Computed properties of Ba2N6BrF (Pm)

Ba2N6BrF was derived from BaN3Cl (P21/m) by replacing 50% of the Cl by Br in an ordered pattern, then replacing Cl by F.

Structure relaxed by HSE06 in the program VASP. Relaxed separately: r2SCAN (VASP) and the machine-learned potential PET-MAD-S 1.6.

Computing times, on virtual CPUs of a shared Intel Xeon server
Method | k-points | One run
HSE06 (VASP) | 3×4×2 | 5 min on 8 CPUs
r2SCAN (VASP) | 4×5×3 | 4.5 min on 2 CPUs
MS0 (VASP) | 4×5×3 | 8 min on 1 CPU
HSE12s (VASP) | 3×3×2 | 3.6 min on 4 CPUs
HSE06+BSE (VASP) | 5×6×3 | 22 min on 16 CPUs
PET-MAD-S 1.6 | n/a | under 1 s on 1 CPU
One run is the wall time to compute the 10-atom cell from scratch, at fixed geometry with those k-points, plus any analysis of its bands, orbitals and charges, which differs between methods. Semilocal runs correct the energies, forces and stresses of HSE06 (VASP) for a coarse k-mesh, and a single run's time leaves them out. The time of a method with +BSE in its name includes its semilocal bands and screening, but not the run whose gap it borrows.

An atom moved by 0.8 Å as the cell relaxed, so its bonds may not be those that it was built with. The formation energy's elemental references include the Br2 molecule. The HSE06 k-mesh is coarse, which can put its gap about 0.05 eV off.

The crystal is monoclinic (Pm). Its primitive cell in JSON:
{"lattice_angstrom": [[5.7835, 0.0, 0.4808], [0.0, 4.2729, 0.0], [-0.9712, 0.0, 7.8952]], "species": ["N", "N", "N", "N", "N", "N", "Br", "F", "Ba", "Ba"], "fractional": [[0.1857, 0.75, 0.8628], [0.8562, 0.25, 0.1216], [0.3891, 0.75, 0.8644], [0.6555, 0.25, 0.1382], [0.5895, 0.75, 0.8682], [0.4563, 0.25, 0.1525], [0.6746, 0.75, 0.4728], [0.1398, 0.25, 0.4864], [0.1609, 0.75, 0.2877], [0.8924, 0.25, 0.7453]]}

Property | HSE06 | r2SCAN | PET-MAD-S 1.6
Band gap (eV) | 5.22 | 4.34 | n/a
Formation energy (eV/atom) | −1.067 | −1.206 | −1.219
Volume per atom (Å³) | 19.71 | 19.37 | 19.36
Bulk modulus (GPa) | n/a | n/a | 36
Harmonic-mean electron mass (m_e) | n/a | 0.940 | n/a

In HSE06 the gap is indirect; the conduction edge is mainly N p and Ba d. GLLB-SC in the program GPAW has no result, as it didn't converge within the allowed steps. Excitons were added by the Bethe-Salpeter equation (HSE06+BSE, in VASP), on PBEsol bands moved rigidly to the gap of HSE06. In tests, such excitons' binding energies lay up to 35% above those of published calculations. The ions are held still. In a polar crystal their screening weakens the real binding, at times severalfold if it is well under 1 eV. The equation's k-mesh and limited bands can put its refractive index 5% off, or 10% near the absorption edge. HSE06's gap is often 1 to 3 eV too narrow in a wide-gap crystal, and about 1 eV in a thin film, which puts the excitons too low by as much, and an index up to 15% too high. In HSE06+BSE, the lowest direct exciton's binding energy is 2.43 eV and the mean refractive index at 589 nm is 1.86. The binding energy counts from the smallest direct gap, and that exciton is dark or weak.

At 0 K, PET-MAD-S 1.6 finds no imaginary vibration in a supercell of 40 atoms.